Cubic VMnNiGa from first principles

The starting structure is that of VMnCoGa (P-43m), with Co replaced by Ni.

Method
VASP relaxed the atoms and the lattice in PBE, with PBE PAW potentials (V_pv, Mn_pv, Ni_pv, Ga_d), a 520 eV cutoff, Gaussian smearing of 0.1 eV and 5×5×5 k-points along the computed cell's own vectors. The spins are collinear and spin–orbit coupling is left out, so no moment has an orbital part. An atom's moment is the part within a sphere round it, so the atoms' moments needn't add up to the cell's.

Computing times, on virtual CPUs of a shared server
Method | k-points | Work | Runs | Total CPU time
PBE (VASP) | 5×5×5 | 1 cell of 16 atoms, relaxed | 4 | 68 min
A total includes any relaxation, mostly from another method's geometry, and further runs for band edges, spin states, other properties or references, whose cells and meshes can differ.

The PBE formation energy is against the pure elements, each relaxed by the same method, and has no fitted corrections. In a test on known compounds, such values lay typically 0.05 eV per atom from measured enthalpies, and over 0.18 in one case of ten. It doesn't show whether the crystal is stable against other compounds.

Results
Property | Method and value
Net spin moment of the 16-atom cell | PBE gives 0.00 μB
Formation energy | PBE gives −0.287 eV/atom
Volume | PBE gives 12.07 Å³ per atom

In PBE the state given has no atom with a moment of 0.1 μB or more, and no gap or one of under 0.1 eV. Its spins started with sizes of 2.5 μB on V, 4 μB on Mn and 1.5 μB on Ni. The crystal was first relaxed from a start with parallel spins, and two other patterns of signs were then tried at that geometry. Both ended with much the same moments as the first. An order that wasn't tried may lie lower. The relaxation kept the symmetry of the atoms and their starting spins. Any distortions of under 0.02 Å were then averaged out.

Structure
The crystal is cubic, P-43m (No. 215), with a = 5.781 Å. These and the sites are of the conventional cell, and the computed one has 16 atoms.

Element | Site | Position | Spin moment in PBE (μB)
V | 4e | 0.2608, 0.2608, 0.2608 | 0.00
Mn | 3c | 0, 1/2, 1/2 | 0.00
Mn | 1b | 1/2, 1/2, 1/2 | 0.00
Ni | 1a | 0, 0, 0 | 0.00
Ni | 3d | 0, 0, 1/2 | 0.00
Ga | 4e | 0.2446, 0.2446, 0.7554 | 0.00